Relaxed structures: RhPtPb4

In RhPtPb4, a fraction x of the Pt atoms was replaced by Ni. Every composition used one cell of 12 atoms with 2 of these sites, and the atoms and the lattice relaxed.

RhNiPb4 (I422), relaxed in PBE:
{"group": "I422", "cell": {"a": 6.855, "c": 5.763}, "sites": [["Ni", "2a", 0, 0, 0], ["Pb", "8j", 0.1651, 0.3349, 0.25], ["Rh", "2b", 0, 0, 0.5]]}
